Relaxed structures: SiSn

In SiSn at 3 GPa, every Sn atom was replaced by C or Ge. Each began in the structure of SiSn, and the atoms and the lattice relaxed at 3 GPa within its symmetry.

SiSn (Cm), at 3 GPa, relaxed in LDA (CP2K):
{"group": "Cm", "cell": {"a": 13.612, "b": 4.092, "c": 5.826, "beta": 114.91}, "sites": [["Si", "2a", 0.1695, 0.5, 0.1413], ["Si", "2a", 0.1766, 0, 0.9407], ["Si", "2a", 0.322, 0, 0.8369], ["Sn", "2a", 0.0012, 0.5, 0.2221], ["Sn", "2a", 0.0096, 0, 0.5262], ["Sn", "2a", 0.321, 0.5, 0.5829]]}

SiC (Cm), at 3 GPa, relaxed in r2SCAN (our DFT code):
{"group": "Cm", "cell": {"a": 10.827, "b": 2.804, "c": 4.496, "beta": 114.21}, "sites": [["C", "2a", 0.3609, 0.5, 0.1498], ["C", "2a", 0.4762, 0.5, 0.4928], ["C", "2a", 0.487, 0, 0.6988], ["Si", "2a", 0.1483, 0, 0.4599], ["Si", "2a", 0.1685, 0.5, 0.0627], ["Si", "2a", 0.3591, 0, 0.886]]}

SiC (Cm), at 3 GPa, relaxed in PBEsol (our DFT code):
{"group": "Cm", "cell": {"a": 10.89, "b": 2.758, "c": 4.5, "beta": 114.36}, "sites": [["C", "2a", 0.3616, 0.5, 0.1539], ["C", "2a", 0.4746, 0.5, 0.4948], ["C", "2a", 0.4864, 0, 0.6961], ["Si", "2a", 0.1477, 0, 0.4641], ["Si", "2a", 0.1693, 0.5, 0.0554], ["Si", "2a", 0.3604, 0, 0.8857]]}

SiC (Cm), at 3 GPa, relaxed in HSE06 (our DFT code):
{"group": "Cm", "cell": {"a": 10.801, "b": 2.794, "c": 4.482, "beta": 114.32}, "sites": [["C", "2a", 0.3607, 0.5, 0.1505], ["C", "2a", 0.4759, 0.5, 0.4936], ["C", "2a", 0.4875, 0, 0.6974], ["Si", "2a", 0.1476, 0, 0.4593], ["Si", "2a", 0.1686, 0.5, 0.0631], ["Si", "2a", 0.3598, 0, 0.8861]]}

SiGe (Cm), at 3 GPa, relaxed in r2SCAN (our DFT code):
{"group": "Cm", "cell": {"a": 12.869, "b": 3.881, "c": 5.489, "beta": 115.22}, "sites": [["Ge", "2a", 0.0003, 0.5, 0.243], ["Ge", "2a", 0.0024, 0, 0.506], ["Ge", "2a", 0.3304, 0.5, 0.5839], ["Si", "2a", 0.1672, 0.5, 0.1607], ["Si", "2a", 0.1691, 0, 0.9225], ["Si", "2a", 0.3307, 0, 0.8338]]}

SiGe (Cm), at 3 GPa, relaxed in PBEsol (our DFT code):
{"group": "Cm", "cell": {"a": 12.85, "b": 3.876, "c": 5.481, "beta": 115.21}, "sites": [["Ge", "2a", 0.0003, 0.5, 0.2428], ["Ge", "2a", 0.0025, 0, 0.5063], ["Ge", "2a", 0.3303, 0.5, 0.5839], ["Si", "2a", 0.1672, 0.5, 0.1604], ["Si", "2a", 0.1692, 0, 0.9229], ["Si", "2a", 0.3306, 0, 0.8338]]}

SiGe (Cm), at 3 GPa, relaxed in HSE06 (our DFT code):
{"group": "Cm", "cell": {"a": 12.88, "b": 3.884, "c": 5.494, "beta": 115.21}, "sites": [["Ge", "2a", 0.0003, 0.5, 0.2428], ["Ge", "2a", 0.0025, 0, 0.5063], ["Ge", "2a", 0.3303, 0.5, 0.5839], ["Si", "2a", 0.1672, 0.5, 0.1603], ["Si", "2a", 0.1692, 0, 0.9228], ["Si", "2a", 0.3305, 0, 0.8339]]}

SiGe (Cm), at 3 GPa, relaxed in LDA (CP2K):
{"group": "Cm", "cell": {"a": 12.717, "b": 3.836, "c": 5.423, "beta": 115.22}, "sites": [["Ge", "2a", 0.0003, 0.5, 0.244], ["Ge", "2a", 0.0021, 0, 0.5052], ["Ge", "2a", 0.3308, 0.5, 0.5839], ["Si", "2a", 0.1671, 0.5, 0.1612], ["Si", "2a", 0.1688, 0, 0.922], ["Si", "2a", 0.331, 0, 0.8338]]}
